Computed properties of AgCu2Al (I-4m2)

The starting structure is a calculated one from the Alexandria database (agm003166020).

We optimised the atoms and lattice with plane-wave r2SCAN in our DFT code, keeping the symmetry. For comparison we relaxed it with PBEsol (our DFT code).

Computing times, on virtual CPUs of a shared AMD EPYC server
Method | k-points | One run
r2SCAN (our DFT code) | 14×14×14 | 78 s on 1 CPU
PBEsol (our DFT code) | 14×14×14 | 98 s on 1 CPU
OFR2 (VASP) | 14×14×14 | not given
r2SCAN+SOC (our DFT code) | 14×14×14 | 1.7 min on 2 CPUs
HSE06 (our DFT code) | 11×11×11 | 89 s on 8 CPUs
One run is the wall time to compute the 4-atom cell from scratch, at fixed geometry with those k-points, plus any analysis of its bands, orbitals and charges, which differs between methods.

The plasma energy is the unscreened one, from the bands' slopes on the Fermi surface, which was sampled on a fine grid of its own, and not on the k-mesh. It is not the plasmon's energy, which is shifted by transitions between bands. Among metals that have been measured, Drude fits to optical data mostly come within 10% of such values for simple and noble metals. They are up to about 40% lower for transition metals and their compounds, and lower still for strongly correlated ones. The mean over directions is a root mean square. The product ρλ of resistivity and mean free path follows from the Fermi surface alone, which was sampled on a fine grid of its own, and not on the k-mesh. It assumes one mean free path λ for all electrons, and gives neither ρ nor λ by itself. The smaller it is, the less resistivity a thin film's or wire's surfaces add. As a guide to real films it is rough: among metals that have been measured, fits to resistivity against thickness match it for some, and are larger for most, at times tenfold. The mean over directions is a harmonic one.

data_AgCu2Al
_symmetry_space_group_name_H-M 'I-4m2'
_symmetry_Int_Tables_number 119
_cell_length_a 3.737
_cell_length_b 3.737
_cell_length_c 7.792
_cell_angle_alpha 90
_cell_angle_beta 90
_cell_angle_gamma 90
loop_
_atom_site_label
_atom_site_fract_x
_atom_site_fract_y
_atom_site_fract_z
Al1 0.5 0 0.25
Cu1 0 0 0
Cu2 0 0.5 0.25
Ag1 0 0 0.5

Method | Formation energy (eV/atom) | Volume per atom (Å³) | Drude plasma energy (mean over directions), in eV | Resistivity times mean free path, ρλ (mean over directions), in 10⁻¹⁶ Ω m²
r2SCAN | −0.071 | 13.60 | 8.42 | 8.09
PBEsol | −0.107 | 13.41 | 8.34 | 7.74

It has no band gap in r2SCAN. It has none in HSE06 either. The force field EAM disagrees on the volume per atom, giving 14.75 Å³. RPA@r2SCAN in the program VASP has no result, as it didn't converge within the allowed steps.

At 0 K, PBEsol in the program VASP finds no imaginary vibration at the zone centre.